Relaxed structures: HfMoN2

In HfMoN2, one Hf atom in 9 was replaced by Na, Zr or Nb. All runs used one cell of 36 atoms, in which the atoms and the lattice relaxed.

HfMoN2 (P-6m2), relaxed in r2SCAN (VASP):
{"group": "P-6m2", "cell": {"a": 2.947, "c": 5.799}, "sites": [["Hf", "1a", 0, 0, 0], ["Mo", "1b", 0, 0, 0.5], ["N", "2h", "1/3", "2/3", 0.2688]]}

Na substituting for Hf in HfMoN2 (P-6m2), 1 in 9, relaxed in r2SCAN (VASP):
{"group": "R3m", "cell": {"a": 8.832, "c": 17.329}, "sites": [["Hf", "3a", 0, 0, 0.3327], ["Hf", "3a", 0, 0, 0.667], ["Hf", "18c", 0.0019, 0.3334, 0.6667], ["Mo", "3a", 0, 0, 0.1648], ["Mo", "3a", 0, 0, 0.5], ["Mo", "3a", 0, 0, 0.8351], ["Mo", "18c", 0.0013, 0.3338, 0.5], ["N", "9b", 0.2189, 0.4377, 0.5752], ["N", "9b", 0.219, 0.438, 0.7584], ["N", "9b", 0.221, 0.442, 0.0879], ["N", "9b", 0.2213, 0.4425, 0.9118], ["N", "9b", 0.2221, 0.4441, 0.2447], ["N", "9b", 0.2222, 0.1111, 0.7552], ["Na", "3a", 0, 0, 0.0004]]}

Na substituting for Hf in HfMoN2 (P-6m2), 1 in 9, relaxed in PBEsol (Quantum ESPRESSO):
{"group": "R3m", "cell": {"a": 8.769, "c": 17.284}, "sites": [["Hf", "3a", 0, 0, 0.3327], ["Hf", "3a", 0, 0, 0.6669], ["Hf", "18c", 0.0021, 0.3338, 0.6667], ["Mo", "3a", 0, 0, 0.165], ["Mo", "3a", 0, 0, 0.4999], ["Mo", "3a", 0, 0, 0.835], ["Mo", "18c", 0.0013, 0.3337, 0.5], ["N", "9b", 0.2188, 0.4377, 0.5747], ["N", "9b", 0.219, 0.438, 0.759], ["N", "9b", 0.2212, 0.4424, 0.0886], ["N", "9b", 0.2215, 0.4429, 0.9111], ["N", "9b", 0.2218, 0.1109, 0.7558], ["N", "9b", 0.2222, 0.1111, 0.5774], ["Na", "3a", 0, 0, 0.0002]]}

Zr substituting for Hf in HfMoN2 (P-6m2), 1 in 9, relaxed in r2SCAN (VASP):
{"group": "R3m", "cell": {"a": 8.846, "c": 17.419}, "sites": [["Hf", "3a", 0, 0, 0.3334], ["Hf", "3a", 0, 0, 0.6666], ["Hf", "18c", 0.0003, 0.3336, 0.3333], ["Mo", "3a", 0, 0, 0.1668], ["Mo", "3a", 0, 0, 0.5], ["Mo", "3a", 0, 0, 0.8333], ["Mo", "18c", 0.0001, 0.3335, 0.1667], ["N", "9b", 0.221, 0.4421, 0.5762], ["N", "9b", 0.221, 0.4421, 0.7572], ["N", "9b", 0.2222, 0.4443, 0.0896], ["N", "9b", 0.2222, 0.1111, 0.7562], ["N", "9b", 0.2222, 0.4444, 0.9105], ["N", "9b", 0.2222, 0.4444, 0.2436], ["Zr", "3a", 0, 0, 0]]}

Zr substituting for Hf in HfMoN2 (P-6m2), 1 in 9, relaxed in PBEsol (Quantum ESPRESSO):
{"group": "R3m", "cell": {"a": 8.788, "c": 17.329}, "sites": [["Hf", "3a", 0, 0, "1/3"], ["Hf", "3a", 0, 0, 0.6667], ["Hf", "18c", 0, 0.3331, 0.6667], ["Mo", "3a", 0, 0, 0.1666], ["Mo", "3a", 0, 0, 0.5], ["Mo", "3a", 0, 0, 0.8334], ["Mo", "18c", 0.0001, 0.3335, 0.1667], ["N", "9b", 0.2213, 0.4425, 0.7571], ["N", "9b", 0.2213, 0.4426, 0.5762], ["N", "9b", 0.2221, 0.1111, 0.7565], ["N", "9b", 0.2222, 0.1111, 0.2436], ["N", "9b", 0.2222, 0.4444, 0.0898], ["N", "9b", 0.2222, 0.4444, 0.2435], ["Zr", "3a", 0, 0, 0]]}

Nb substituting for Hf in HfMoN2 (P-6m2), 1 in 9, relaxed in r2SCAN (VASP):
{"group": "R3m", "cell": {"a": 8.833, "c": 17.344}, "sites": [["Hf", "3a", 0, 0, 0.3334], ["Hf", "3a", 0, 0, 0.6667], ["Hf", "18c", 0.0018, 0.3348, 0.6667], ["Mo", "3a", 0, 0, 0.1661], ["Mo", "3a", 0, 0, 0.5002], ["Mo", "3a", 0, 0, 0.8336], ["Mo", "18c", 0.0001, 0.3332, 0.8333], ["N", "9b", 0.2211, 0.1106, 0.244], ["N", "9b", 0.2217, 0.4434, 0.2447], ["N", "9b", 0.2221, 0.4441, 0.7553], ["N", "9b", 0.2221, 0.111, 0.4226], ["N", "9b", 0.2221, 0.4443, 0.578], ["N", "9b", 0.2222, 0.1111, 0.7554], ["Nb", "3a", 0, 0, 0]]}

Nb substituting for Hf in HfMoN2 (P-6m2), 1 in 9, relaxed in PBEsol (Quantum ESPRESSO):
{"group": "R3m", "cell": {"a": 8.775, "c": 17.258}, "sites": [["Hf", "3a", 0, 0, 0.3333], ["Hf", "3a", 0, 0, 0.6667], ["Hf", "18c", 0.0018, 0.3349, 0.6667], ["Mo", "3a", 0, 0, 0.166], ["Mo", "3a", 0, 0, 0.5003], ["Mo", "3a", 0, 0, 0.8336], ["Mo", "18c", 0.0002, 0.3331, 0.8333], ["N", "9b", 0.221, 0.1105, 0.2436], ["N", "9b", 0.2217, 0.1108, 0.9113], ["N", "9b", 0.2217, 0.4434, 0.2444], ["N", "9b", 0.2218, 0.1109, 0.0886], ["N", "9b", 0.222, 0.111, 0.423], ["N", "9b", 0.2222, 0.1111, 0.7557], ["Nb", "3a", 0, 0, 0]]}
